Computed properties of CaNiOS (Cmc21)

This crystal was derived from CaCoOS (P63mc) by replacing Co by Ni.

How was it computed?
r2SCAN: meta-GGA DFT (VASP), gave the structure
PBEsol: plane-wave DFT (VASP), relaxed for itself
MACE-MPA-0: machine-learned potential, relaxed for itself
mTASK: meta-GGA DFT (VASP), at the r2SCAN geometry

Computing times, on virtual CPUs of a shared Intel Xeon server
Method | k-points | One run
r2SCAN (VASP) | 9×5×3 | not given
r2SCAN (GPAW) | 9×5×3 | 82 min on 8 CPUs
PBEsol (VASP) | 9×5×3 | not given
mTASK (VASP) | 9×5×3 | not given
HSE06 (VASP) | 5×3×2 | not given
MACE-MPA-0 | n/a | under 1 s on 1 CPU
PBEsol+DMFT (w2dynamics) | 10×10×4 | not given
One run is the wall time to compute the 16-atom cell from scratch, at fixed geometry with those k-points, plus any analysis of its bands, orbitals and charges, which differs between methods. DMFT's k-points and times are for primitive cells, which can have fewer atoms, and one run covers its bands and all the iterations of its loop.

To within 0.02 Å, the relaxed crystal has the higher symmetry P63mc. In a test of crystals so near a higher symmetry, about one in twenty had stopped over 1 meV per atom short of its minimum. The properties listed below are for a state with no moment on Ni. The formation energy's elemental references include the S8 molecule. mTASK is a more strongly nonlocal form of the meta-GGA TASK, made for the gaps of low-dimensional materials. The density of states is a broadened average over interpolated bands, and can be 20% or more from the value at the Fermi level itself.

Where are the atoms?
data_CaNiOS
_symmetry_space_group_name_H-M 'Cmc21'
_symmetry_Int_Tables_number 36
_cell_length_a 3.715
_cell_length_b 6.451
_cell_length_c 10.474
_cell_angle_alpha 90
_cell_angle_beta 90
_cell_angle_gamma 90
loop_
_atom_site_label
_atom_site_fract_x
_atom_site_fract_y
_atom_site_fract_z
O1 0 0.0005 0.0652
S1 0 0.333 0.2959
Ca1 0 0.3335 0.0042
Ni1 0 0.0004 0.7451

What does the calculation predict?
Formation energy (eV/atom): r2SCAN gives −1.682, PBEsol gives −1.574
Volume per atom (Å³): r2SCAN gives 15.69, PBEsol gives 15.33, MACE-MPA-0 gives 17.33
Bulk modulus (GPa): MACE-MPA-0 gives 62
Density of states within 0.4 eV of E_F (states/eV per atom): r2SCAN gives 0.79, PBEsol gives 0.86, mTASK gives 0.71

It has no band gap in r2SCAN, and the states at the Fermi level are mainly Ni d. Dynamical mean-field theory (PBEsol+DMFT in w2dynamics; U = 8.9 eV and J = 0.93 eV on Ni d; a static U of 8 eV on O p and 3 eV on S p) describes the paramagnet at 600 K. Such results depend on U and J, and some true Mott insulators stay metals. The paramagnet is a metal whose quasiparticles are damped, so its mass enhancement is rough. It has a mass enhancement of 2.3 and unscreened d moments of up to 0.7 μB.

What is known of its stability?
At 0 K, MACE-MPA-0 finds no imaginary vibration in a supercell of 64 atoms.